Relaxed structures: Pb3F5I

In Pb3F5I at 4.5 GPa, every I atom was replaced by Cl or Br. Each began in the structure of Pb3F5I, and the atoms and the lattice relaxed at 4.5 GPa within its symmetry.

Pb3F5I (Cmc21), at 4.5 GPa, relaxed in rSCAN (VASP):
{"group": "Cmc2_1", "cell": {"a": 4.153, "b": 7.198, "c": 21.772}, "sites": [["F", "4a", 0, 0.0001, 0.3751], ["F", "4a", 0, 0.0002, 0.1168], ["F", "4a", 0, 0.3331, 0.5417], ["F", "4a", 0, 0.3333, 0.4144], ["F", "4a", 0, 0.3335, 0.9727], ["I", "4a", 0, 0.3337, 0.247], ["Pb", "4a", 0, 0.0003, 0.9917], ["Pb", "4a", 0, 0.333, 0.8646], ["Pb", "4a", 0, 0.3331, 0.646]]}

Pb3F5Cl (Cmc21), at 4.5 GPa, relaxed in PBEsol (VASP):
{"group": "Cmc2_1", "cell": {"a": 4.151, "b": 7.196, "c": 20.155}, "sites": [["Cl", "4a", 0, 0.3338, 0.2456], ["F", "4a", 0, 0.0002, 0.1277], ["F", "4a", 0, 0.0002, 0.363], ["F", "4a", 0, 0.333, 0.5479], ["F", "4a", 0, 0.3334, 0.4098], ["F", "4a", 0, 0.3335, 0.9714], ["Pb", "4a", 0, 0.0003, 0.9917], ["Pb", "4a", 0, 0.3329, 0.8531], ["Pb", "4a", 0, 0.3331, 0.6599]]}

Pb3F5Cl (Cmc21), at 4.5 GPa, relaxed in rSCAN (VASP):
{"group": "Cmc2_1", "cell": {"a": 4.129, "b": 7.157, "c": 20.279}, "sites": [["Cl", "4a", 0, 0.3337, 0.2453], ["F", "4a", 0, 0.0002, 0.3663], ["F", "4a", 0, 0.0002, 0.1267], ["F", "4a", 0, 0.3331, 0.547], ["F", "4a", 0, 0.3334, 0.4102], ["F", "4a", 0, 0.3334, 0.9704], ["Pb", "4a", 0, 0.0003, 0.9915], ["Pb", "4a", 0, 0.333, 0.8545], ["Pb", "4a", 0, 0.3331, 0.6581]]}

Pb3F5Br (Cmc21), at 4.5 GPa, relaxed in PBEsol (VASP):
{"group": "Cmc2_1", "cell": {"a": 4.156, "b": 7.207, "c": 20.767}, "sites": [["Br", "4a", 0, 0.3339, 0.2469], ["F", "4a", 0, 0.0003, 0.3667], ["F", "4a", 0, 0.0003, 0.1239], ["F", "4a", 0, 0.333, 0.5457], ["F", "4a", 0, 0.3334, 0.4115], ["F", "4a", 0, 0.3335, 0.9723], ["Pb", "4a", 0, 0.0005, 0.9914], ["Pb", "4a", 0, 0.3328, 0.857], ["Pb", "4a", 0, 0.333, 0.6547]]}

Pb3F5Br (Cmc21), at 4.5 GPa, relaxed in rSCAN (VASP):
{"group": "Cmc2_1", "cell": {"a": 4.135, "b": 7.172, "c": 20.92}, "sites": [["Br", "4a", 0, 0.3341, 0.2464], ["F", "4a", 0, 0.0002, 0.3702], ["F", "4a", 0, 0.0004, 0.1227], ["F", "4a", 0, 0.3329, 0.5447], ["F", "4a", 0, 0.3333, 0.412], ["F", "4a", 0, 0.3336, 0.9713], ["Pb", "4a", 0, 0.0006, 0.9913], ["Pb", "4a", 0, 0.3328, 0.8586], ["Pb", "4a", 0, 0.3328, 0.6528]]}
